Tetragonal LiAgAl2Te4 from first principles

LiAgAl2Te4 was derived from LiAgAl2Se4 (I-42m) by replacing Se by Te.

Our DFT code relaxed the cell in HSE06, with our DFT code's soft PAW datasets, plane waves to 420 eV, Gaussian smearing of 0.02 eV. A copy was also relaxed with r2SCAN (our DFT code) and the machine-learned potential PET-OMat-S.

Computing times, on virtual CPUs of a shared AMD EPYC server
Method | k-points | One run
HSE06 (our DFT code) | 5×5×5 | 68 s on 4 CPUs
HSE06 (VASP) | 3×3×3 | not given
r2SCAN (our DFT code) | 5×5×5 | 58 s on 1 CPU
r2SCAN+rVV10 (VASP) | 5×5×5 | not given
DD-RSH-CAM (our DFT code) | 3×3×3 | 87 s on 1 CPU
PET-OMat-S | n/a | under 1 s on 1 CPU
One run is the wall time to compute the 8-atom cell from scratch, at fixed geometry with those k-points, plus any analysis of its bands, orbitals and charges, which differs between methods. One run of DD-RSH-CAM (our DFT code) leaves out the run for its permittivity. Semilocal runs correct the energies, forces and stresses of HSE06 (VASP) for a coarse k-mesh, and a single run's time leaves them out.

Spin-orbit coupling is left out of the properties listed below, though the crystal holds Te.

Band gap (eV): HSE06 gives 1.99, r2SCAN gives 1.63
Formation energy (eV/atom): HSE06 gives −0.657, r2SCAN gives −0.625, PET-OMat-S gives −0.528
Volume per atom (Å³): HSE06 gives 30.12, r2SCAN gives 30.17, PET-OMat-S gives 30.76
Bulk modulus (GPa): PET-OMat-S gives 35
Shear modulus (GPa): PET-OMat-S gives 15
Debye temperature from elasticity (K): PET-OMat-S gives 191

In HSE06 the gap is direct; the valence edge is mainly Te p; the conduction edge is mainly Al s and Te s. Local-orbital PBEsol in the program CP2K disagrees on the band gap, giving 0.99 eV. LDA in the program GPAW disagrees on the band gap, giving 1.05 eV.

At 0 K, HSE06 finds no imaginary vibration at the zone centre.

data_LiAgAl2Te4
_symmetry_space_group_name_H-M 'I-42m'
_symmetry_Int_Tables_number 121
_cell_length_a 6.05
_cell_length_b 6.05
_cell_length_c 13.168
_cell_angle_alpha 90
_cell_angle_beta 90
_cell_angle_gamma 90
loop_
_atom_site_label
_atom_site_fract_x
_atom_site_fract_y
_atom_site_fract_z
Li1 0 0 0
Al1 0 0.5 0.25
Te1 0.2558 0.2558 0.3677
Ag1 0 0 0.5

Li has 4 Te at 2.72 Å; Al has 4 Te at 2.64 Å; Ag has 4 Te at 2.80 Å.